Monoclinic Hf2TaNbSiGe from first principles

Hf2TaNbSiGe was modelled from Hf2TaNbGe2 (Immm) by replacing 50% of the Ge by Si in an ordered pattern.

How was it computed?
Structure relaxed by r2SCAN in our DFT code. Relaxed separately: the hybrid HSE06 (our DFT code), PBEsol (our DFT code) and the machine-learned potential PET-OMat-S.

Computing times, on virtual CPUs of a shared Intel Xeon server
Method | k-points | One run
r2SCAN (our DFT code) | 6×6×6 | 3 min on 2 CPUs
PBEsol (our DFT code) | 6×6×6 | 3.3 min on 1 CPU
r2SCAN+SOC (our DFT code) | 6×6×6 | 6.5 min on 4 CPUs
OFR2 (VASP) | 6×6×6 | not given
HSE06 (our DFT code) | 6×6×6 | 3.4 min on 16 CPUs
HISS (our DFT code) | 6×6×6 | 4.6 min on 16 CPUs
PET-OMat-S | n/a | under 1 s on 1 CPU
One run is the wall time to compute the 12-atom cell from scratch, at fixed geometry with those k-points, plus any analysis of its bands, orbitals and charges, which differs between methods.

HSE06 tends to make a metal's bands too wide and its moments too large, so a GGA is often nearer to measurement. The density of states is a broadened average over interpolated bands, and can be 20% or more from the value at the Fermi level itself.

Where are the atoms?
Monoclinic, C2/c (No. 15), with a = 5.422 Å, b = 14.683 Å, c = 5.422 Å, β = 91.1°
Si 4e (0, 0.1163, 3/4)
Ge 4e (0, 0.6136, 1/4)
Nb 4d (1/4, 3/4, 0)
Hf 4e (0, 0.0713, 1/4), 4e (0, 0.4259, 1/4)
Ta 4c (1/4, 1/4, 0)

What is known of its stability?
At 0 K, r2SCAN finds no imaginary vibration at the zone centre.

What does the calculation predict?
Method | Formation energy (eV/atom) | Volume per atom (Å³) | Bulk modulus (GPa) | Density of states within 0.4 eV of E_F (states/eV per atom)
r2SCAN | −0.690 | 17.98 | n/a | 0.45
HSE06 | −0.737 | 17.99 | n/a | 0.36
PBEsol | −0.685 | 17.61 | n/a | 0.48
PET-OMat-S | −0.628 | 18.21 | 157 | n/a

It has no band gap in r2SCAN, and the states at the Fermi level are mainly Hf d, Ta d and Nb d. It has none in HSE06 or HISS either.